Computed properties of Zr2NbMoN4 (Pmm2)

The starting structure is that of NbN (P6_3/mmc), with 1/2 of the Nb replaced by Zr and 1/4 of the Nb replaced by Mo in one ordered arrangement.

Method
r2SCAN: meta-GGA DFT (our DFT code), gave the structure
HSE06: hybrid DFT (our DFT code), relaxed for itself

Computing times, on virtual CPUs of a shared AMD EPYC server
Method | k-points | One run
r2SCAN (our DFT code) | 13×7×8 | 77 s on 1 CPU
MS-PBEl (VASP) | 13×7×8 | not given
r2SCAN+rVV10 (VASP) | 13×7×8 | not given
HSE06 (our DFT code) | 11×6×7 | 1.8 min on 4 CPUs
PBEsol+DMFT (w2dynamics) | 12×6×6 | not given
One run is the wall time to compute the 8-atom cell from scratch, at fixed geometry with those k-points, plus any analysis of its bands, orbitals and charges, which differs between methods. DMFT's k-points and times are for primitive cells, which can have fewer atoms, and one run covers its bands and all the iterations of its loop.

The resistivity is only the part that phonons cause in a perfect, ordered crystal, by the Boltzmann equation with harmonic phonons and no thermal expansion. In tests, half of 74 compounds measured 1.1 to 2 times r2SCAN's value, or 1.2 to 2.1 times PBEsol's, in part from their defects. A quarter measured more, carbides often several times as much, and a few about a third less than was computed. With a mean free path under about 3 nm a real metal's resistivity begins to saturate. That is left out, and may be why PBEsol puts titanium's and vanadium's about 25% high. Vanadium's is 60% high in r2SCAN, which makes its coupling too strong. The mean over directions is the inverse of the mean conductivity, and is near a polycrystal's value. HSE06 tends to make a metal's bands too wide and its moments too large, so a GGA is often nearer to measurement.

Structure
{"space_group": "Pmm2 (No. 25)", "abc_angstrom": [3.039, 5.562, 5.272], "angles": [90, 90, 90], "sites": [["N", "2g", 0, 0.2526, 0.9978], ["N", "2h", 0.5, 0.254, 0.5029], ["Zr", "1d", 0.5, 0.5, 0.1692], ["Zr", "1c", 0.5, 0, 0.8312], ["Nb", "1a", 0, 0, 0.3336], ["Mo", "1b", 0, 0.5, 0.6647]]}

Stability
At 0 K, r2SCAN finds no imaginary vibration in a supercell of 128 atoms.

Properties
Property | r2SCAN | HSE06
Formation energy (eV/atom) | −1.329 | −1.237
Volume per atom (Å³) | 11.14 | 10.94
Resistivity from phonons at 300 K (mean over directions), in μΩ cm | 61.7 | n/a

It has no band gap in r2SCAN, and the states at the Fermi level are mainly Nb d, Zr d and Mo d. It has none in HSE06 either. PBEsol in our DFT code disagrees on the resistivity from phonons at 300 K (mean over directions), giving 44.1 μΩ cm. Dynamical mean-field theory (PBEsol+DMFT in w2dynamics; U = 3.7 eV and J = 0.53 eV on Mo d; U = 3.1 eV and J = 0.48 eV on Nb d; a static U of 6 eV on N p) describes the paramagnet at 600 K. Such results depend on U and J, and some true Mott insulators stay metals. The paramagnet is a Fermi liquid. It has a mass enhancement of 1.1 and no large unscreened d moment.